Relaxed structures: Ge4Te3S

Biaxial strain was applied to a sheet of Ge4Te3S in its plane. Positive strain is tensile. Only the atoms relaxed in the strained cells.

A sheet of Ge4Te3S, relaxed in PBE (GPAW):
8
Lattice="-4.1712 4.3501 0 -4.1712 -4.3501 0 0 0 15.8539" pbc="T T F"
Te -3.128 -2.345 6.321
Ge -5.441 -0.503 6.708
Ge -0.816 -0.503 6.708
S -3.128 2.199 6.734
Ge -3.128 -2.485 9.028
Ge -3.128 1.825 9.11
Te -5.195 -0.106 9.404
Te -1.062 -0.106 9.404

A sheet of Ge4Te3S, +0.8% biaxial strain in its plane, relaxed in PBE (GPAW):
8
Lattice="-4.204 4.3855 0 -4.204 -4.3855 0 0 0 15.8539" pbc="T T F"
Te -3.153 -2.358 6.337
Ge -5.491 -0.517 6.7
Ge -0.815 -0.517 6.7
S -3.153 2.229 6.745
Ge -3.153 -2.517 9.039
Ge -3.153 1.83 9.117
Te -5.233 -0.095 9.389
Te -1.073 -0.095 9.389

A sheet of Ge4Te3S, +1.6% biaxial strain in its plane, relaxed in PBE (GPAW):
8
Lattice="-4.2374 4.4203 0 -4.2374 -4.4203 0 0 0 15.8539" pbc="T T F"
Te -3.178 -2.371 6.352
Ge -5.542 -0.53 6.693
Ge -0.814 -0.53 6.693
S -3.178 2.259 6.757
Ge -3.178 -2.549 9.048
Ge -3.178 1.836 9.124
Te -5.272 -0.085 9.374
Te -1.084 -0.085 9.374

A sheet of Ge4Te3S, +2.4% biaxial strain in its plane, relaxed in PBE (GPAW):
8
Lattice="-4.2708 4.4551 0 -4.2708 -4.4551 0 0 0 15.8539" pbc="T T F"
Te -3.203 -2.383 6.367
Ge -5.592 -0.544 6.685
Ge -0.814 -0.544 6.685
S -3.203 2.289 6.769
Ge -3.203 -2.583 9.058
Ge -3.203 1.842 9.131
Te -5.311 -0.074 9.36
Te -1.095 -0.074 9.36
